Relaxed structures: Pb2SnSe2Te

In Pb2SnSe2Te, one Sn atom in 4 was replaced by Cu, Sb or Bi. All runs used one cell of 24 atoms, in which the atoms and the lattice relaxed.

Pb2SnSe2Te (P3m1), relaxed in r2SCAN (our DFT code):
{"group": "P3m1", "cell": {"a": 4.413, "c": 10.857}, "sites": [["Pb", "1b", "1/3", "2/3", 0.3389], ["Pb", "1c", "2/3", "1/3", 0.6646], ["Se", "1a", 0, 0, 0.5126], ["Se", "1b", "1/3", "2/3", 0.8392], ["Sn", "1a", 0, 0, 0.9812], ["Te", "1c", "2/3", "1/3", 0.1635]]}

Pb2SnSe2Te (P3m1), relaxed in PBEsol (our DFT code):
{"group": "P3m1", "cell": {"a": 4.354, "c": 10.698}, "sites": [["Pb", "1b", "1/3", "2/3", 0.3413], ["Pb", "1c", "2/3", "1/3", 0.6667], ["Se", "1a", 0, 0, 0.5109], ["Se", "1b", "1/3", "2/3", 0.8373], ["Sn", "1a", 0, 0, 0.9822], ["Te", "1c", "2/3", "1/3", 0.1616]]}

Pb2SnSe2Te (P3m1), relaxed in r2SCAN+rVV10 (our DFT code):
{"group": "P3m1", "cell": {"a": 4.385, "c": 10.772}, "sites": [["Pb", "1b", "1/3", "2/3", 0.3404], ["Pb", "1c", "2/3", "1/3", 0.6659], ["Se", "1a", 0, 0, 0.5115], ["Se", "1b", "1/3", "2/3", 0.8378], ["Sn", "1a", 0, 0, 0.982], ["Te", "1c", "2/3", "1/3", 0.1624]]}

Pb2SnSe2Te (P3m1), relaxed in HSE06 (our DFT code):
{"group": "P3m1", "cell": {"a": 4.404, "c": 10.823}, "sites": [["Pb", "1b", "1/3", "2/3", 0.3346], ["Pb", "1c", "2/3", "1/3", 0.6601], ["Se", "1a", 0, 0, 0.4888], ["Se", "1c", "2/3", "1/3", 0.1616], ["Sn", "1a", 0, 0, 0.0178], ["Te", "1b", "1/3", "2/3", 0.837]]}

Pb2SnSe2Te (P3m1), relaxed in LDA (CP2K):
{"group": "P3m1", "cell": {"a": 4.296, "c": 10.596}, "sites": [["Pb", "1b", "1/3", "2/3", 0.6604], ["Pb", "1c", "2/3", "1/3", 0.3369], ["Se", "1a", 0, 0, 0.4864], ["Se", "1b", "1/3", "2/3", 0.162], ["Sn", "1a", 0, 0, 0.02], ["Te", "1c", "2/3", "1/3", 0.8343]]}

Cu substituting for Sn in Pb2SnSe2Te (P3m1), 1 in 4, relaxed in r2SCAN (our DFT code):
{"group": "P3m1", "cell": {"a": 8.726, "c": 10.85}, "sites": [["Cu", "1a", 0, 0, 0.8726], ["Pb", "1b", "1/3", "2/3", 0.6708], ["Pb", "1c", "2/3", "1/3", 0.328], ["Pb", "3d", 0.1666, 0.3332, 0.3485], ["Pb", "3d", 0.3329, 0.1664, 0.6745], ["Se", "1a", 0, 0, 0.5087], ["Se", "1c", "2/3", "1/3", 0.8389], ["Se", "3d", 0.0081, 0.504, 0.5141], ["Se", "3d", 0.1585, 0.317, 0.8462], ["Sn", "3d", 0.5027, 0.0054, 0.9953], ["Te", "1b", "1/3", "2/3", 0.1608], ["Te", "3d", 0.3291, 0.1646, 0.1615]]}

Cu substituting for Sn in Pb2SnSe2Te (P3m1), 1 in 4, relaxed in PBEsol (our DFT code):
{"group": "P3m1", "cell": {"a": 8.601, "c": 10.726}, "sites": [["Cu", "1a", 0, 0, 0.8718], ["Pb", "1b", "1/3", "2/3", 0.6724], ["Pb", "1c", "2/3", "1/3", 0.3277], ["Pb", "3d", 0.1666, 0.3333, 0.3481], ["Pb", "3d", 0.3326, 0.1663, 0.674], ["Se", "1a", 0, 0, 0.5107], ["Se", "1c", "2/3", "1/3", 0.84], ["Se", "3d", 0.0045, 0.5022, 0.5137], ["Se", "3d", 0.16, 0.3201, 0.8474], ["Sn", "3d", 0.5027, 0.0054, 0.9947], ["Te", "1b", "1/3", "2/3", 0.1625], ["Te", "3d", 0.324, 0.162, 0.1604]]}

Cu substituting for Sn in Pb2SnSe2Te (P3m1), 1 in 4, relaxed in r2SCAN+rVV10 (our DFT code):
{"group": "P3m1", "cell": {"a": 8.662, "c": 10.775}, "sites": [["Cu", "1a", 0, 0, 0.8771], ["Pb", "1b", "1/3", "2/3", 0.6723], ["Pb", "1c", "2/3", "1/3", 0.3278], ["Pb", "3d", 0.1664, 0.3328, 0.3478], ["Pb", "3d", 0.3331, 0.1665, 0.6739], ["Se", "1a", 0, 0, 0.5097], ["Se", "1c", "2/3", "1/3", 0.839], ["Se", "3d", 0.0061, 0.5031, 0.5141], ["Se", "3d", 0.1593, 0.3185, 0.8469], ["Sn", "3d", 0.5024, 0.0049, 0.9944], ["Te", "1b", "1/3", "2/3", 0.1614], ["Te", "3d", 0.3261, 0.1631, 0.1605]]}

Cu substituting for Sn in Pb2SnSe2Te (P3m1), 1 in 4, relaxed in LDA (CP2K):
{"group": "P3m1", "cell": {"a": 8.493, "c": 10.577}, "sites": [["Cu", "1a", 0, 0, 0.8801], ["Pb", "1b", "1/3", "2/3", 0.6686], ["Pb", "1c", "2/3", "1/3", 0.3246], ["Pb", "3d", 0.1664, 0.3328, 0.348], ["Pb", "3d", 0.3334, 0.1667, 0.6717], ["Se", "1a", 0, 0, 0.5127], ["Se", "1c", "2/3", "1/3", 0.8399], ["Se", "3d", 0.0024, 0.5012, 0.5146], ["Se", "3d", 0.1609, 0.3218, 0.8469], ["Sn", "3d", 0.5015, 0.0031, 0.9925], ["Te", "1b", "1/3", "2/3", 0.1666], ["Te", "3d", 0.3218, 0.1609, 0.1622]]}

Sb substituting for Sn in Pb2SnSe2Te (P3m1), 1 in 4, relaxed in r2SCAN (our DFT code):
{"group": "P3m1", "cell": {"a": 8.859, "c": 10.802}, "sites": [["Pb", "1b", "1/3", "2/3", 0.6757], ["Pb", "1c", "2/3", "1/3", 0.3595], ["Pb", "3d", 0.1668, 0.3337, 0.3511], ["Pb", "3d", 0.3326, 0.1663, 0.6763], ["Sb", "1a", 0, 0, 0.0026], ["Se", "1a", 0, 0, 0.5013], ["Se", "1c", "2/3", "1/3", 0.8259], ["Se", "3d", 0.1677, 0.3354, 0.8294], ["Se", "3d", 0.5018, 0.0036, 0.5011], ["Sn", "3d", 0.0047, 0.5024, 0.9847], ["Te", "1b", "1/3", "2/3", 0.1542], ["Te", "3d", 0.3276, 0.1638, 0.151]]}

Sb substituting for Sn in Pb2SnSe2Te (P3m1), 1 in 4, relaxed in PBEsol (our DFT code):
{"group": "P3m1", "cell": {"a": 8.752, "c": 10.583}, "sites": [["Pb", "1b", "1/3", "2/3", 0.67], ["Pb", "1c", "2/3", "1/3", 0.352], ["Pb", "3d", 0.1669, 0.3338, 0.346], ["Pb", "3d", 0.3326, 0.1663, 0.6708], ["Sb", "1a", 0, 0, 0.9877], ["Se", "1a", 0, 0, 0.5061], ["Se", "1c", "2/3", "1/3", 0.8315], ["Se", "3d", 0.0007, 0.5003, 0.5064], ["Se", "3d", 0.1637, 0.3274, 0.8359], ["Sn", "3d", 0.0005, 0.5002, 0.9838], ["Te", "1b", "1/3", "2/3", 0.158], ["Te", "3d", 0.3298, 0.1649, 0.1554]]}

Sb substituting for Sn in Pb2SnSe2Te (P3m1), 1 in 4, relaxed in r2SCAN+rVV10 (our DFT code):
{"group": "P3m1", "cell": {"a": 8.812, "c": 10.657}, "sites": [["Pb", "1b", "1/3", "2/3", 0.6719], ["Pb", "1c", "2/3", "1/3", 0.3548], ["Pb", "3d", 0.1669, 0.3337, 0.3478], ["Pb", "3d", 0.3325, 0.1662, 0.6728], ["Sb", "1a", 0, 0, 0.993], ["Se", "1a", 0, 0, 0.5047], ["Se", "1c", "2/3", "1/3", 0.8295], ["Se", "3d", 0.1654, 0.3308, 0.8334], ["Se", "3d", 0.5006, 0.0013, 0.5045], ["Sn", "3d", 0.002, 0.501, 0.9841], ["Te", "1b", "1/3", "2/3", 0.157], ["Te", "3d", 0.3288, 0.1644, 0.1538]]}

Sb substituting for Sn in Pb2SnSe2Te (P3m1), 1 in 4, relaxed in HSE06 (our DFT code):
{"group": "P3m1", "cell": {"a": 8.826, "c": 10.795}, "sites": [["Pb", "1b", "1/3", "2/3", 0.6757], ["Pb", "1c", "2/3", "1/3", 0.3578], ["Pb", "3d", 0.1667, 0.3334, 0.35], ["Pb", "3d", 0.333, 0.1665, 0.6752], ["Sb", "1a", 0, 0, 0.0014], ["Se", "1a", 0, 0, 0.5014], ["Se", "1c", "2/3", "1/3", 0.8271], ["Se", "3d", 0.1665, 0.3329, 0.8313], ["Se", "3d", 0.5013, 0.0026, 0.5016], ["Sn", "3d", 0.0046, 0.5023, 0.9845], ["Te", "1b", "1/3", "2/3", 0.1548], ["Te", "3d", 0.3262, 0.1631, 0.1514]]}

Sb substituting for Sn in Pb2SnSe2Te (P3m1), 1 in 4, relaxed in LDA (CP2K):
{"group": "P3m1", "cell": {"a": 8.643, "c": 10.486}, "sites": [["Pb", "1b", "1/3", "2/3", 0.6703], ["Pb", "1c", "2/3", "1/3", 0.3563], ["Pb", "3d", 0.1669, 0.3337, 0.3482], ["Pb", "3d", 0.3325, 0.1663, 0.6708], ["Sb", "1a", 0, 0, 0.99], ["Se", "1a", 0, 0, 0.5052], ["Se", "1c", "2/3", "1/3", 0.828], ["Se", "3d", 0.0003, 0.5002, 0.5053], ["Se", "3d", 0.1651, 0.3301, 0.8317], ["Sn", "3d", 0.0009, 0.5004, 0.9843], ["Te", "1b", "1/3", "2/3", 0.1589], ["Te", "3d", 0.3314, 0.1657, 0.1568]]}

Bi substituting for Sn in Pb2SnSe2Te (P3m1), 1 in 4, relaxed in r2SCAN (our DFT code):
{"group": "P3m1", "cell": {"a": 8.887, "c": 10.75}, "sites": [["Bi", "1a", 0, 0, 0.9896], ["Pb", "1b", "1/3", "2/3", 0.6691], ["Pb", "1c", "2/3", "1/3", 0.3578], ["Pb", "3d", 0.1663, 0.3327, 0.3488], ["Pb", "3d", 0.3341, 0.1671, 0.6735], ["Se", "1a", 0, 0, 0.5028], ["Se", "1c", "2/3", "1/3", 0.828], ["Se", "3d", 0.0005, 0.5002, 0.5038], ["Se", "3d", 0.1657, 0.3314, 0.8311], ["Sn", "3d", 0.002, 0.501, 0.9864], ["Te", "1b", "1/3", "2/3", 0.1558], ["Te", "3d", 0.3338, 0.1669, 0.1553]]}

Bi substituting for Sn in Pb2SnSe2Te (P3m1), 1 in 4, relaxed in PBEsol (our DFT code):
{"group": "P3m1", "cell": {"a": 8.775, "c": 10.596}, "sites": [["Bi", "1a", 0, 0, 0.9877], ["Pb", "1b", "1/3", "2/3", 0.6673], ["Pb", "1c", "2/3", "1/3", 0.3554], ["Pb", "3d", 0.1668, 0.3337, 0.3458], ["Pb", "3d", 0.3331, 0.1666, 0.6702], ["Se", "1a", 0, 0, 0.5065], ["Se", "1c", "2/3", "1/3", 0.8317], ["Se", "3d", 0.0008, 0.5004, 0.5065], ["Se", "3d", 0.1661, 0.3322, 0.8336], ["Sn", "3d", 0.0004, 0.5002, 0.9837], ["Te", "1b", "1/3", "2/3", 0.1582], ["Te", "3d", 0.335, 0.1675, 0.158]]}

Bi substituting for Sn in Pb2SnSe2Te (P3m1), 1 in 4, relaxed in r2SCAN+rVV10 (our DFT code):
{"group": "P3m1", "cell": {"a": 8.837, "c": 10.654}, "sites": [["Bi", "1a", 0, 0, 0.9876], ["Pb", "1b", "1/3", "2/3", 0.6673], ["Pb", "1c", "2/3", "1/3", 0.3555], ["Pb", "3d", 0.1667, 0.3334, 0.3468], ["Pb", "3d", 0.3334, 0.1667, 0.6711], ["Se", "1a", 0, 0, 0.5055], ["Se", "1c", "2/3", "1/3", 0.8306], ["Se", "3d", 0.0005, 0.5003, 0.5057], ["Se", "3d", 0.1658, 0.3317, 0.8329], ["Sn", "3d", 0.0008, 0.5004, 0.9847], ["Te", "1b", "1/3", "2/3", 0.1577], ["Te", "3d", 0.3342, 0.1671, 0.1573]]}

Bi substituting for Sn in Pb2SnSe2Te (P3m1), 1 in 4, relaxed in HSE06 (our DFT code):
{"group": "P3m1", "cell": {"a": 8.849, "c": 10.765}, "sites": [["Bi", "1a", 0, 0, 0.9901], ["Pb", "1b", "1/3", "2/3", 0.6695], ["Pb", "1c", "2/3", "1/3", 0.3555], ["Pb", "3d", 0.1667, 0.3334, 0.3485], ["Pb", "3d", 0.3338, 0.1669, 0.6728], ["Se", "1a", 0, 0, 0.5027], ["Se", "1c", "2/3", "1/3", 0.8291], ["Se", "3d", 0.0009, 0.5005, 0.5038], ["Se", "3d", 0.1649, 0.3298, 0.832], ["Sn", "3d", 0.0014, 0.5007, 0.9864], ["Te", "1b", "1/3", "2/3", 0.1561], ["Te", "3d", 0.333, 0.1665, 0.1555]]}

Bi substituting for Sn in Pb2SnSe2Te (P3m1), 1 in 4, relaxed in LDA (CP2K):
{"group": "P3m1", "cell": {"a": 8.664, "c": 10.489}, "sites": [["Bi", "1a", 0, 0, 0.9894], ["Pb", "1b", "1/3", "2/3", 0.6667], ["Pb", "1c", "2/3", "1/3", 0.3588], ["Pb", "3d", 0.167, 0.334, 0.3472], ["Pb", "3d", 0.3325, 0.1663, 0.6697], ["Se", "1a", 0, 0, 0.5061], ["Se", "1c", "2/3", "1/3", 0.829], ["Se", "3d", 0.0007, 0.5004, 0.5059], ["Se", "3d", 0.167, 0.334, 0.8304], ["Sn", "3d", 0.0003, 0.5001, 0.9838], ["Te", "1b", "1/3", "2/3", 0.1596], ["Te", "3d", 0.3364, 0.1682, 0.1599]]}
